Fe3CoZr2O8 (C2/c)

The starting structure is that of Fe2TiO4 (C2/c), with the Fe on one of its sites replaced by Co, and Ti replaced by Zr.

Method
VASP relaxed the atoms and the lattice in PBE+U, with PBE PAW potentials (O, Fe_pv, Co, Zr_sv), a 520 eV cutoff, Gaussian smearing of 0.05 eV, U = 5.3 eV on Fe d, U = 3.32 eV on Co d and 4×4×2 k-points along the computed cell's own vectors. r2SCAN was run once at that geometry, with no U, from the same starting spins. The spins are collinear and spin–orbit coupling is left out, so no moment has an orbital part. An atom's moment is the part within a sphere round it, so the atoms' moments needn't add up to the cell's. In a test, such moments on V to Ni lay typically 0.2 to 0.4 μB from measured ordered moments. In a test, a search of spin orders like the one below ended with antiparallel spins for three in four known antiferromagnets, and with parallel ones for seven in eight ferromagnets.

Computing times, on virtual CPUs of a shared Intel Xeon server
Method | k-points | Work | Runs | Total CPU time
PBE+U (VASP) | 4×4×2 | 1 cell of 28 atoms, relaxed | 8 | 30 h
r2SCAN (VASP) | 4×4×2 | 1 cell of 28 atoms, fixed geometry | 1 | 3.5 h
A total includes any relaxation, mostly from another method's geometry, and further runs for band edges, spin states, other properties or references, whose cells and meshes can differ.

The PBE+U formation energy is against the pure elements, each relaxed by the same method but with no U on Fe or Co. It includes the fitted corrections of Wang et al. (2021) that the Materials Project uses: −0.687 eV for each O, −2.256 eV for each Fe and −1.638 eV for each Co. In a test on known compounds, such values lay typically 0.05 eV per atom from measured enthalpies, and over 0.18 in one case of ten. It doesn't show whether the crystal is stable against other compounds.

Results
Property | Method and value
Net spin moment of the 28-atom cell | PBE+U gives 2.00 μB, r2SCAN gives 2.01 μB
Formation energy | PBE+U gives −2.460 eV/atom
Volume | PBE+U gives 12.47 Å³ per atom

In PBE+U the state given has antiparallel spins that don't cancel, and a gap at the computed k-points. Its spins started with sizes of 5 μB on Fe and 4 μB on Co. The crystal was first relaxed from a start with parallel spins, and two other patterns of signs were then tried at that geometry. The lower lay 23 meV per atom of Co or Fe below the first state, so it was relaxed in its turn and is the one given. The first had parallel spins, with a net moment of 30.00 μB for this cell. An order that wasn't tried may lie lower. The relaxation kept the symmetry of the atoms and their starting spins. Any distortions of under 0.02 Å were then averaged out.

Structure
The crystal is monoclinic (C2/c). Its 28-atom cell in fractional coordinates:
a, b, c = 6.248, 6.248, 11.088 Å; α, β, γ = 108.33°, 108.33°, 59.96°
O 0.8681 0.3726 0.6071
O 0.1319 0.6274 0.3929
O 0.3726 0.8681 0.1071
O 0.6274 0.1319 0.8929
O 0.8772 0.3503 0.1306
O 0.3503 0.8772 0.6306
O 0.1228 0.6497 0.8694
O 0.6497 0.1228 0.3694
O 0.3624 0.3903 0.6219
O 0.3903 0.3624 0.1219
O 0.6376 0.6097 0.3781
O 0.6097 0.6376 0.8781
O 0.9021 0.8744 0.6215
O 0.8744 0.9021 0.1215
O 0.0979 0.1256 0.3785
O 0.1256 0.0979 0.8785
Fe 0.5 0.5 0
Fe 0.9373 0.4246 0.8049
Fe 0.0627 0.5754 0.1951
Fe 0.5 0.5 0.5
Fe 0.4246 0.9373 0.3049
Fe 0.5754 0.0627 0.6951
Co 0.5 0 0
Co 0 0.5 0.5
Zr 0.7248 0.2752 0.25
Zr 0.2752 0.7248 0.75
Zr 0 0 0.5
Zr 0 0 0

Spin moments in μB, in the same order of atoms:
PBE+U: −0.04 −0.04 −0.04 −0.04 −0.01 −0.01 −0.01 −0.01 −0.03 −0.03 −0.03 −0.03 −0.02 −0.02 −0.02 −0.02 −3.72 3.71 3.71 −3.72 3.71 3.71 −2.70 −2.70 0.03 0.03 0.03 0.03
r2SCAN: −0.06 −0.06 −0.06 −0.06 0.00 0.00 0.00 0.00 −0.03 −0.03 −0.03 −0.03 0.00 0.00 0.00 0.00 −3.61 3.56 3.56 −3.61 3.56 3.56 −2.63 −2.63 0.05 0.05 0.03 0.03